Relaxed structures: Hf5Ti5Ge6

One point defect at a time was put into Hf5Ti5Ge6: Ge vacancy (site 3 of 4); Hf vacancy (next to 5 Ge, 5 Hf and 5 Ti). The perfect cell has 32 atoms. Its lattice was held, and the atoms relaxed.

Hf5Ti5Ge6 (Amm2), relaxed in r2SCAN:
{"group": "Amm2", "cell": {"a": 5.313, "b": 13.357, "c": 7.817}, "sites": [["Ge", "2a", 0, 0, 0.3521], ["Ge", "2b", 0.5, 0, 0.1462], ["Ge", "4d", 0, 0.1986, 0.9457], ["Ge", "4e", 0.5, 0.1941, 0.548], ["Hf", "2a", 0, 0, 0.0009], ["Hf", "4d", 0, 0.123, 0.6241], ["Hf", "4e", 0.5, 0.1244, 0.8722], ["Ti", "2b", 0.5, 0, 0.4866], ["Ti", "8f", 0.2503, 0.1673, 0.2469]]}

Hf5Ti5Ge6 (Amm2), relaxed in PBEsol:
{"group": "Amm2", "cell": {"a": 5.264, "b": 13.265, "c": 7.768}, "sites": [["Ge", "2a", 0, 0, 0.3511], ["Ge", "2b", 0.5, 0, 0.1477], ["Ge", "4d", 0, 0.1993, 0.9463], ["Ge", "4e", 0.5, 0.1945, 0.5473], ["Hf", "2a", 0, 0, 0.9998], ["Hf", "4d", 0, 0.1223, 0.6249], ["Hf", "4e", 0.5, 0.1237, 0.8716], ["Ti", "2b", 0.5, 0, 0.4876], ["Ti", "8f", 0.2503, 0.1674, 0.2468]]}

A neutral Ge vacancy (site 3 of 4) in Hf5Ti5Ge6 (Amm2), 32-atom cell, relaxed in r2SCAN:
31
Lattice="0 0 -7.8172 -5.3129 6.6786 -3.9086 5.3129 6.6786 -3.9086" pbc="T T T"
Hf 0 13.348 -15.623
Hf 0 11.664 -12.691
Hf 0 6.786 -11.706
Hf -2.658 5.025 -10.721
Hf 2.658 5.025 -10.721
Hf -2.692 8.323 -10.713
Hf 2.692 8.323 -10.713
Ge 0 13.327 -10.572
Ti -1.337 11.076 -9.776
Ti 1.337 11.076 -9.776
Hf 0 8.314 -8.877
Hf 0 5.031 -8.76
Ge -2.677 4.071 -8.188
Ge 2.677 4.071 -8.188
Ge -2.646 9.263 -8.197
Ge 2.646 9.263 -8.197
Ti -2.662 6.675 -7.718
Ti 2.662 6.675 -7.718
Ge 0 2.653 -7.385
Ge 0 10.684 -7.406
Ge 0 6.723 -6.665
Ti -1.326 4.465 -5.832
Ti 1.326 4.465 -5.832
Ti -1.346 8.926 -5.821
Ti 1.346 8.926 -5.821
Ge -2.667 6.681 -5.046
Ge 2.667 6.681 -5.046
Hf 0 1.648 -4.858
Ge 0 4.076 -3.484
Ti -1.318 2.234 -1.94
Ti 1.318 2.234 -1.94

A neutral Ge vacancy (site 3 of 4) in Hf5Ti5Ge6 (Amm2), 32-atom cell, relaxed in PBEsol:
31
Lattice="0 0 -7.7682 -5.2645 6.6323 -3.8841 5.2645 6.6323 -3.8841" pbc="T T T"
Hf 0 13.258 -15.515
Hf 0 11.571 -12.601
Hf 0 6.734 -11.626
Hf -2.636 5.001 -10.648
Hf 2.636 5.001 -10.648
Hf -2.663 8.261 -10.645
Hf 2.663 8.261 -10.645
Ge 0 13.236 -10.497
Ti -1.323 11.001 -9.711
Ti 1.323 11.001 -9.711
Hf 0 8.247 -8.826
Hf 0 5.011 -8.716
Ge -2.642 4.04 -8.132
Ge 2.642 4.04 -8.132
Ge -2.623 9.205 -8.139
Ge 2.623 9.205 -8.139
Ti -2.638 6.629 -7.679
Ti 2.638 6.629 -7.679
Ge 0 10.602 -7.362
Ge 0 2.648 -7.347
Ge 0 6.677 -6.615
Ti -1.316 4.433 -5.796
Ti 1.316 4.433 -5.796
Ti -1.333 8.865 -5.781
Ti 1.333 8.865 -5.781
Ge -2.644 6.633 -5.027
Ge 2.644 6.633 -5.027
Hf 0 1.624 -4.838
Ge 0 4.036 -3.472
Ti -1.308 2.219 -1.93
Ti 1.308 2.219 -1.93

A neutral Hf vacancy (next to 5 Ge, 5 Hf and 5 Ti) in Hf5Ti5Ge6 (Amm2), 32-atom cell, relaxed in r2SCAN:
31
Lattice="0 0 -7.8172 -5.3129 6.6786 -3.9086 5.3129 6.6786 -3.9086" pbc="T T T"
Hf -0.016 11.72 -12.698
Hf 0.003 6.684 -11.696
Ge 0.015 9.338 -11.302
Hf -2.656 5.067 -10.679
Hf 2.656 8.308 -10.707
Ti -1.317 11.104 -9.772
Ti 1.34 11.153 -9.729
Hf 0.016 5.041 -8.789
Hf -0.009 8.294 -8.81
Ge -2.656 9.233 -8.289
Ge -2.656 4.05 -8.161
Ge 2.656 4.093 -8.2
Ge 2.656 9.293 -8.184
Hf -0.003 0.006 -7.788
Ti -2.656 6.653 -7.729
Ti 2.656 6.679 -7.745
Ge -0.015 2.66 -7.393
Ge 0.014 10.702 -7.394
Ge 0.015 6.68 -6.657
Ge 5.298 6.68 -6.657
Ti 1.317 4.426 -5.864
Ti -1.34 4.475 -5.82
Ti -1.324 8.924 -5.85
Ti 1.334 8.914 -5.837
Ge 2.656 6.663 -5.057
Ge -2.656 6.759 -4.991
Hf 0.009 1.616 -4.901
Ge -0.014 4.023 -3.485
Hf 2.656 4.987 -2.918
Ti -1.334 2.235 -1.929
Ti 1.324 2.245 -1.941

A neutral Hf vacancy (next to 5 Ge, 5 Hf and 5 Ti) in Hf5Ti5Ge6 (Amm2), 32-atom cell, relaxed in PBEsol:
31
Lattice="0 0 -7.7682 -5.2645 6.6323 -3.8841 5.2645 6.6323 -3.8841" pbc="T T T"
Hf -0.015 11.646 -12.623
Hf 0.005 6.638 -11.617
Ge -0.003 9.282 -11.236
Hf 2.632 4.959 -10.658
Hf -2.632 5.043 -10.608
Hf 2.632 8.244 -10.634
Ti -1.304 11.036 -9.703
Ti 1.328 11.073 -9.667
Hf -0.006 8.23 -8.758
Hf 0.015 5.014 -8.738
Ge -2.632 9.176 -8.243
Ge -2.632 4.016 -8.105
Ge 2.632 4.038 -8.134
Ge 2.632 9.231 -8.124
Hf -0.005 0.005 -7.733
Ti -2.632 6.608 -7.691
Ti 2.632 6.625 -7.699
Ge 0.003 2.65 -7.352
Ge 0.016 10.621 -7.353
Ge 0.013 6.634 -6.608
Ge 5.252 6.634 -6.608
Ti -1.328 4.441 -5.783
Ti 1.304 4.403 -5.818
Ti -1.312 8.862 -5.828
Ti 1.32 8.852 -5.796
Ge 2.632 6.618 -5.033
Ge -2.632 6.712 -4.972
Hf 0.006 1.597 -4.874
Ge -0.016 3.988 -3.468
Ti -1.32 2.22 -1.912
Ti 1.312 2.23 -1.944
